Relaxed structures: ZnWO4

A uniaxial stress strained ZnWO4 along [010]. Positive strain is tensile. The atoms and the rest of the lattice relaxed, so that the only stress is the imposed one.

ZnWO4 (P2/c), relaxed in LDA (VASP):
{"group": "P2/c", "cell": {"a": 4.619, "b": 5.652, "c": 4.887, "beta": 90.38}, "sites": [["O", "4g", 0.2402, 0.1212, 0.0964], ["O", "4g", 0.281, 0.3942, 0.5684], ["W", "2f", 0.5, 0.3188, 0.25], ["Zn", "2e", 0, 0.1753, 0.75]]}

ZnWO4 (P2/c), -2% uniaxial strain along [010], relaxed in HSE06 (our DFT code):
{"group": "P2/c", "cell": {"a": 4.724, "b": 5.635, "c": 4.936, "beta": 90.69}, "sites": [["O", "4g", 0.2451, 0.124, 0.1001], ["O", "4g", 0.2869, 0.3934, 0.5624], ["W", "2f", 0.5, 0.3171, 0.25], ["Zn", "2e", 0, 0.1819, 0.75]]}

ZnWO4 (P2/c), -2% uniaxial strain along [010], relaxed in PBEsol (our DFT code):
{"group": "P2/c", "cell": {"a": 4.699, "b": 5.601, "c": 4.933, "beta": 90.52}, "sites": [["O", "4g", 0.2421, 0.1211, 0.0984], ["O", "4g", 0.2843, 0.3928, 0.5651], ["W", "2f", 0.5, 0.3174, 0.25], ["Zn", "2e", 0, 0.178, 0.75]]}

ZnWO4 (P2/c), -2% uniaxial strain along [010], relaxed in r2SCAN (our DFT code):
{"group": "P2/c", "cell": {"a": 4.707, "b": 5.611, "c": 4.938, "beta": 90.52}, "sites": [["O", "4g", 0.2433, 0.1211, 0.0983], ["O", "4g", 0.2844, 0.3928, 0.5634], ["W", "2f", 0.5, 0.3159, 0.25], ["Zn", "2e", 0, 0.1794, 0.75]]}

ZnWO4 (P2/c), -2% uniaxial strain along [010], relaxed in LDA (VASP):
{"group": "P2/c", "cell": {"a": 4.658, "b": 5.54, "c": 4.91, "beta": 90.4}, "sites": [["O", "4g", 0.2399, 0.1185, 0.097], ["O", "4g", 0.2825, 0.3927, 0.5678], ["W", "2f", 0.5, 0.3174, 0.25], ["Zn", "2e", 0, 0.176, 0.75]]}

ZnWO4 (P2/c), -2% uniaxial strain along [010], relaxed in r2SCAN+SOC (our DFT code):
{"group": "P2/c", "cell": {"a": 4.706, "b": 5.61, "c": 4.936, "beta": 90.52}, "sites": [["O", "4g", 0.2433, 0.1212, 0.0983], ["O", "4g", 0.2845, 0.3928, 0.5633], ["W", "2f", 0.5, 0.3159, 0.25], ["Zn", "2e", 0, 0.1795, 0.75]]}

ZnWO4 (P2/c), -2% uniaxial strain along [010], relaxed in AM05 (SIESTA):
{"group": "P2/c", "cell": {"a": 4.725, "b": 5.62, "c": 4.946, "beta": 90.65}, "sites": [["O", "4g", 0.2426, 0.12, 0.0983], ["O", "4g", 0.2849, 0.3948, 0.5641], ["W", "2f", 0.5, 0.3173, 0.25], ["Zn", "2e", 0, 0.1802, 0.75]]}

ZnWO4 (P2/c), -1% uniaxial strain along [010], relaxed in HSE06 (our DFT code):
{"group": "P2/c", "cell": {"a": 4.709, "b": 5.693, "c": 4.923, "beta": 90.75}, "sites": [["O", "4g", 0.2453, 0.1256, 0.0991], ["O", "4g", 0.2863, 0.3941, 0.5623], ["W", "2f", 0.5, 0.3176, 0.25], ["Zn", "2e", 0, 0.1824, 0.75]]}

ZnWO4 (P2/c), -1% uniaxial strain along [010], relaxed in PBEsol (our DFT code):
{"group": "P2/c", "cell": {"a": 4.681, "b": 5.658, "c": 4.921, "beta": 90.54}, "sites": [["O", "4g", 0.2424, 0.1224, 0.0978], ["O", "4g", 0.2837, 0.3935, 0.5652], ["W", "2f", 0.5, 0.318, 0.25], ["Zn", "2e", 0, 0.1778, 0.75]]}

ZnWO4 (P2/c), -1% uniaxial strain along [010], relaxed in r2SCAN (our DFT code):
{"group": "P2/c", "cell": {"a": 4.69, "b": 5.668, "c": 4.925, "beta": 90.53}, "sites": [["O", "4g", 0.2436, 0.1225, 0.0977], ["O", "4g", 0.2838, 0.3934, 0.5635], ["W", "2f", 0.5, 0.3165, 0.25], ["Zn", "2e", 0, 0.1793, 0.75]]}

ZnWO4 (P2/c), -1% uniaxial strain along [010], relaxed in LDA (VASP):
{"group": "P2/c", "cell": {"a": 4.637, "b": 5.597, "c": 4.898, "beta": 90.39}, "sites": [["O", "4g", 0.2401, 0.1198, 0.0967], ["O", "4g", 0.2817, 0.3934, 0.5681], ["W", "2f", 0.5, 0.3181, 0.25], ["Zn", "2e", 0, 0.1755, 0.75]]}

ZnWO4 (P2/c), -1% uniaxial strain along [010], relaxed in r2SCAN+SOC (our DFT code):
{"group": "P2/c", "cell": {"a": 4.689, "b": 5.667, "c": 4.924, "beta": 90.54}, "sites": [["O", "4g", 0.2436, 0.1226, 0.0977], ["O", "4g", 0.2839, 0.3934, 0.5634], ["W", "2f", 0.5, 0.3164, 0.25], ["Zn", "2e", 0, 0.1794, 0.75]]}

ZnWO4 (P2/c), -1% uniaxial strain along [010], relaxed in AM05 (SIESTA):
{"group": "P2/c", "cell": {"a": 4.705, "b": 5.677, "c": 4.934, "beta": 90.67}, "sites": [["O", "4g", 0.2428, 0.1215, 0.0978], ["O", "4g", 0.2842, 0.3953, 0.5643], ["W", "2f", 0.5, 0.3181, 0.25], ["Zn", "2e", 0, 0.1797, 0.75]]}

ZnWO4 (P2/c), +1% uniaxial strain along [010], relaxed in HSE06 (our DFT code):
{"group": "P2/c", "cell": {"a": 4.686, "b": 5.808, "c": 4.895, "beta": 90.96}, "sites": [["O", "4g", 0.2459, 0.129, 0.0965], ["O", "4g", 0.2854, 0.3955, 0.5618], ["W", "2f", 0.5, 0.3187, 0.25], ["Zn", "2e", 0, 0.185, 0.75]]}

ZnWO4 (P2/c), +1% uniaxial strain along [010], relaxed in PBEsol (our DFT code):
{"group": "P2/c", "cell": {"a": 4.65, "b": 5.773, "c": 4.895, "beta": 90.63}, "sites": [["O", "4g", 0.2428, 0.1254, 0.0961], ["O", "4g", 0.2824, 0.3951, 0.5651], ["W", "2f", 0.5, 0.3192, 0.25], ["Zn", "2e", 0, 0.1785, 0.75]]}

ZnWO4 (P2/c), +1% uniaxial strain along [010], relaxed in r2SCAN (our DFT code):
{"group": "P2/c", "cell": {"a": 4.66, "b": 5.782, "c": 4.899, "beta": 90.63}, "sites": [["O", "4g", 0.2441, 0.1255, 0.0959], ["O", "4g", 0.2827, 0.3947, 0.5634], ["W", "2f", 0.5, 0.3175, 0.25], ["Zn", "2e", 0, 0.1802, 0.75]]}

ZnWO4 (P2/c), +1% uniaxial strain along [010], relaxed in LDA (VASP):
{"group": "P2/c", "cell": {"a": 4.599, "b": 5.71, "c": 4.875, "beta": 90.38}, "sites": [["O", "4g", 0.2405, 0.1225, 0.0959], ["O", "4g", 0.2802, 0.3949, 0.5685], ["W", "2f", 0.5, 0.3195, 0.25], ["Zn", "2e", 0, 0.1747, 0.75]]}

ZnWO4 (P2/c), +1% uniaxial strain along [010], relaxed in r2SCAN+SOC (our DFT code):
{"group": "P2/c", "cell": {"a": 4.66, "b": 5.781, "c": 4.897, "beta": 90.63}, "sites": [["O", "4g", 0.2441, 0.1256, 0.0959], ["O", "4g", 0.2828, 0.3948, 0.5633], ["W", "2f", 0.5, 0.3175, 0.25], ["Zn", "2e", 0, 0.1802, 0.75]]}

ZnWO4 (P2/c), +1% uniaxial strain along [010], relaxed in AM05 (SIESTA):
{"group": "P2/c", "cell": {"a": 4.675, "b": 5.792, "c": 4.909, "beta": 90.84}, "sites": [["O", "4g", 0.2431, 0.1246, 0.0959], ["O", "4g", 0.283, 0.3968, 0.564], ["W", "2f", 0.5, 0.3192, 0.25], ["Zn", "2e", 0, 0.1814, 0.75]]}

ZnWO4 (P2/c), +2% uniaxial strain along [010], relaxed in HSE06 (our DFT code):
{"group": "P2/c", "cell": {"a": 4.679, "b": 5.865, "c": 4.881, "beta": 91.12}, "sites": [["O", "4g", 0.2463, 0.1309, 0.0948], ["O", "4g", 0.285, 0.3964, 0.5612], ["W", "2f", 0.5, 0.3191, 0.25], ["Zn", "2e", 0, 0.1875, 0.75]]}

ZnWO4 (P2/c), +2% uniaxial strain along [010], relaxed in PBEsol (our DFT code):
{"group": "P2/c", "cell": {"a": 4.637, "b": 5.83, "c": 4.881, "beta": 90.71}, "sites": [["O", "4g", 0.2431, 0.127, 0.095], ["O", "4g", 0.2819, 0.3959, 0.5649], ["W", "2f", 0.5, 0.3197, 0.25], ["Zn", "2e", 0, 0.1795, 0.75]]}

ZnWO4 (P2/c), +2% uniaxial strain along [010], relaxed in r2SCAN (our DFT code):
{"group": "P2/c", "cell": {"a": 4.648, "b": 5.84, "c": 4.886, "beta": 90.71}, "sites": [["O", "4g", 0.2444, 0.1271, 0.0948], ["O", "4g", 0.2822, 0.3954, 0.5632], ["W", "2f", 0.5, 0.318, 0.25], ["Zn", "2e", 0, 0.1812, 0.75]]}

ZnWO4 (P2/c), +2% uniaxial strain along [010], relaxed in LDA (VASP):
{"group": "P2/c", "cell": {"a": 4.582, "b": 5.766, "c": 4.863, "beta": 90.4}, "sites": [["O", "4g", 0.2406, 0.124, 0.0952], ["O", "4g", 0.2796, 0.3957, 0.5687], ["W", "2f", 0.5, 0.3202, 0.25], ["Zn", "2e", 0, 0.1749, 0.75]]}

ZnWO4 (P2/c), +2% uniaxial strain along [010], relaxed in r2SCAN+SOC (our DFT code):
{"group": "P2/c", "cell": {"a": 4.648, "b": 5.839, "c": 4.884, "beta": 90.72}, "sites": [["O", "4g", 0.2444, 0.1272, 0.0948], ["O", "4g", 0.2823, 0.3954, 0.563], ["W", "2f", 0.5, 0.318, 0.25], ["Zn", "2e", 0, 0.1813, 0.75]]}

ZnWO4 (P2/c), +2% uniaxial strain along [010], relaxed in AM05 (SIESTA):
{"group": "P2/c", "cell": {"a": 4.66, "b": 5.849, "c": 4.897, "beta": 90.86}, "sites": [["O", "4g", 0.2434, 0.1261, 0.0954], ["O", "4g", 0.2824, 0.3976, 0.564], ["W", "2f", 0.5, 0.3199, 0.25], ["Zn", "2e", 0, 0.1818, 0.75]]}

ZnWO4 (P2/c), +2% uniaxial strain along [010], other dimensions held, relaxed in HSE06 (our DFT code):
{"group": "P2/c", "cell": {"a": 4.697, "b": 5.865, "c": 4.909, "beta": 90.84}, "sites": [["O", "4g", 0.2467, 0.1314, 0.0963], ["O", "4g", 0.286, 0.3957, 0.5613], ["W", "2f", 0.5, 0.3191, 0.25], ["Zn", "2e", 0, 0.1869, 0.75]]}

ZnWO4 (P2/c), +2% uniaxial strain along [010], other dimensions held, relaxed in PBEsol (our DFT code):
{"group": "P2/c", "cell": {"a": 4.665, "b": 5.83, "c": 4.908, "beta": 90.59}, "sites": [["O", "4g", 0.2434, 0.128, 0.096], ["O", "4g", 0.2834, 0.3951, 0.5648], ["W", "2f", 0.5, 0.3198, 0.25], ["Zn", "2e", 0, 0.1797, 0.75]]}

ZnWO4 (P2/c), +2% uniaxial strain along [010], other dimensions held, relaxed in r2SCAN (our DFT code):
{"group": "P2/c", "cell": {"a": 4.675, "b": 5.84, "c": 4.913, "beta": 90.57}, "sites": [["O", "4g", 0.2447, 0.1281, 0.0958], ["O", "4g", 0.2835, 0.3948, 0.5631], ["W", "2f", 0.5, 0.3181, 0.25], ["Zn", "2e", 0, 0.1819, 0.75]]}

ZnWO4 (P2/c), +2% uniaxial strain along [010], other dimensions held, relaxed in LDA (VASP):
{"group": "P2/c", "cell": {"a": 4.618, "b": 5.766, "c": 4.887, "beta": 90.37}, "sites": [["O", "4g", 0.2408, 0.1251, 0.0961], ["O", "4g", 0.2815, 0.3949, 0.5685], ["W", "2f", 0.5, 0.3203, 0.25], ["Zn", "2e", 0, 0.1755, 0.75]]}

ZnWO4 (P2/c), +2% uniaxial strain along [010], other dimensions held, relaxed in r2SCAN+SOC (our DFT code):
{"group": "P2/c", "cell": {"a": 4.674, "b": 5.839, "c": 4.91, "beta": 90.57}, "sites": [["O", "4g", 0.2447, 0.1282, 0.0958], ["O", "4g", 0.2835, 0.3949, 0.563], ["W", "2f", 0.5, 0.3181, 0.25], ["Zn", "2e", 0, 0.1819, 0.75]]}

ZnWO4 (P2/c), +2% uniaxial strain along [010], other dimensions held, relaxed in AM05 (SIESTA):
{"group": "P2/c", "cell": {"a": 4.691, "b": 5.849, "c": 4.921, "beta": 90.78}, "sites": [["O", "4g", 0.2437, 0.1272, 0.096], ["O", "4g", 0.284, 0.3969, 0.5638], ["W", "2f", 0.5, 0.3198, 0.25], ["Zn", "2e", 0, 0.1827, 0.75]]}
